Computed properties of Mg3Pd4Pb2 (P-3m1)

Mg3Pd4Pb2 was built from Mg3Pd4In2 (P-3m1) by replacing In by Pb.

Our DFT code relaxed the cell in r2SCAN, with our DFT code's soft PAW datasets, plane waves to 500 eV, Gaussian smearing of 0.1 eV. A copy was also relaxed with the hybrid HSE06 (our DFT code) and PBEsol (our DFT code).

Computing times, on virtual CPUs of a shared Intel Xeon server
Method | k-points | One run
r2SCAN (our DFT code) | 8×8×4 | 90 s on 1 CPU
PBEsol (our DFT code) | 8×8×4 | 71 s on 1 CPU
LAK (VASP) | 8×8×4 | not given
MVS (VASP) | 8×8×4 | not given
HSE06 (our DFT code) | 8×8×4 | 74 s on 8 CPUs
HSEsol (our DFT code) | 8×8×4 | 72 s on 8 CPUs
One run is the wall time to compute the 9-atom cell from scratch, at fixed geometry with those k-points, plus any analysis of its bands, orbitals and charges, which differs between methods.

A machine-learned potential finds that this structure, once disturbed, distorts and gains at least 5 meV per atom. r2SCAN: This metal's shear constants change too much with the k-mesh or smearing to give. HSE06 tends to make a metal's bands too wide and its moments too large, so a GGA is often nearer to measurement. The density of states is a broadened average over interpolated bands, and can be 20% or more from the value at the Fermi level itself.

Property | Method and value
Formation energy (eV/atom) | r2SCAN gives −0.464, HSE06 gives −0.615, PBEsol gives −0.452
Volume per atom (Å³) | r2SCAN gives 18.04, HSE06 gives 18.07, PBEsol gives 17.74
Density of states at E_F (states/eV per atom) | r2SCAN gives 0.28, HSE06 gives 0.24, PBEsol gives 0.30
Highest phonon at Γ (cm⁻¹) | PBEsol gives 266

It has no band gap in r2SCAN. It has none in HSE06 or HSEsol either.

At 0 K, the machine-learned potential MACE-MPA-0 finds almost no stiffness against one strain.

data_Mg3Pd4Pb2
_symmetry_space_group_name_H-M 'P-3m1'
_symmetry_Int_Tables_number 164
_cell_length_a 4.607
_cell_length_b 4.607
_cell_length_c 8.834
_cell_angle_alpha 90
_cell_angle_beta 90
_cell_angle_gamma 120
loop_
_atom_site_label
_atom_site_fract_x
_atom_site_fract_y
_atom_site_fract_z
Mg1 0 0 0
Mg2 0.3333 0.6667 0.4207
Pd1 0 0 0.3431
Pd2 0.3333 0.6667 0.1013
Pb1 0.6667 0.3333 0.2187